Crystal record: Au5Bi (R32)

Au5Bi was derived from Au5Sb (R32; itself made from Au5Sn by substitution) by replacing Sb by Bi.

VASP relaxed the cell in PBE, with PBE PAW potentials (Au, Bi_d), a 450 eV cutoff, Gaussian smearing of 0.1 eV. A copy was also relaxed with the machine-learned potential PET-OMat-S.

Computing times, on virtual CPUs of a shared server
Method | k-points | One run
PBE (VASP) | 9×9×9 | 3 min on 1 CPU
PET-OMat-S | n/a | under 1 s on 1 CPU
One run is the wall time to compute the 6-atom cell from scratch, at fixed geometry with those k-points, plus any analysis of its bands, orbitals and charges, which differs between methods.

The density of states is a broadened average over interpolated bands, and can be 20% or more from the value at the Fermi level itself.

The crystal is trigonal (R32). Its primitive cell in fractional coordinates:
a, b, c = 5.608, 5.608, 5.608 Å; α, β, γ = 58.5°, 58.5°, 58.5°
Bi 0 0 0
Au 0.6774 0.6774 0.6774
Au 0.5 0.1951 0.8049
Au 0.8049 0.5 0.1951
Au 0.1951 0.8049 0.5
Au 0.3226 0.3226 0.3226

At 0 K, PET-OMat-S finds no imaginary vibration in a supercell of 48 atoms. In PBE it is unstable against its elements.

Property | Method and value
Formation energy (eV/atom) | PBE gives 0.039, PET-OMat-S gives 0.029
Volume per atom (Å³) | PBE gives 20.07, PET-OMat-S gives 19.89
Bulk modulus (GPa) | PET-OMat-S gives 111
Density of states at E_F (states/eV per atom) | PBE gives 0.25

It has no band gap in PBE, and the states at the Fermi level are mainly Au d and Au s. Local-orbital vdW-DF2 in the program SIESTA disagrees on the volume per atom, giving 22.39 Å³.